LiLuPdGe (F-43m)

The starting structure is a calculated one from the Open Quantum Materials Database.

HSE06: hybrid DFT (our DFT code), gave the structure
r2SCAN: meta-GGA DFT (our DFT code), relaxed for itself
SevenNet-0: machine-learned potential, relaxed for itself
TPSS: meta-GGA DFT (VASP), at the HSE06 geometry

Computing times, on virtual CPUs of a shared AMD EPYC server
Method | k-points | One run
HSE06 (our DFT code) | 8×8×8 | 70 s on 4 CPUs
HSE06 (VASP) | 4×4×4 | not given
r2SCAN (our DFT code) | 8×8×8 | 26 s on 1 CPU
TPSS (VASP) | 8×8×8 | not given
TASK (VASP) | 8×8×8 | not given
DD-PBE0 (our DFT code) | 4×4×4 | 22 s on 1 CPU
SevenNet-0 | n/a | under 1 s on 1 CPU
PBEsol+DMFT (w2dynamics) | 16×16×16 | not given
One run is the wall time to compute the 4-atom cell from scratch, at fixed geometry with those k-points, plus any analysis of its bands, orbitals and charges, which differs between methods. One run of DD-PBE0 (our DFT code) leaves out the run for its permittivity. Semilocal runs correct the energies, forces and stresses of HSE06 (VASP) for a coarse k-mesh, and a single run's time leaves them out. DMFT's k-points and times are for primitive cells, which can have fewer atoms, and one run covers its bands and all the iterations of its loop.

The crystal is cubic (F-43m). Its primitive cell in extended XYZ format, in Å:
4
Lattice="0 3.2076 3.2076 3.2076 0 3.2076 3.2076 3.2076 0" pbc="T T T"
Li 0 0 0
Ge 1.604 1.604 1.604
Pd 3.208 3.208 3.208
Lu 4.811 4.811 4.811

Band gap (eV): HSE06 gives 0.56, r2SCAN gives 0.49, TPSS gives 0.36
Formation energy (eV/atom): HSE06 gives −0.841, r2SCAN gives −0.760, SevenNet-0 gives −0.744
Volume per atom (Å³): HSE06 gives 16.50, r2SCAN gives 16.37, SevenNet-0 gives 16.71
Bulk modulus (GPa): SevenNet-0 gives 88
Harmonic-mean electron mass (m_e): HSE06 gives 0.285, r2SCAN gives 0.318, TPSS gives 0.293
Harmonic-mean hole mass (m_e): HSE06 gives 0.18, r2SCAN gives 0.19, TPSS gives 0.21
Shear modulus (GPa): SevenNet-0 gives 12
Debye temperature from elasticity (K): SevenNet-0 gives 151

In HSE06 the gap is indirect. PBEsol in our DFT code disagrees on the Debye temperature from elasticity, giving 291 K. Dynamical mean-field theory (PBEsol+DMFT in w2dynamics; U = 5.1 eV and J = 0.7 eV on Pd d; no 4f states) describes the paramagnet at 600 K. Such results depend on U and J, and a gap is typically 0.6 eV off. The paramagnet is an insulator, whose states are 8% Pd d just below the gap and 14% just above. It has a gap of about 0.3 eV and no large unscreened d moment.

At 0 K, PBEsol in our DFT code finds no imaginary vibration at the zone centre, though SevenNet-0 finds it unstable, with imaginary vibration in a supercell of 32 atoms (down to 30i cm⁻¹).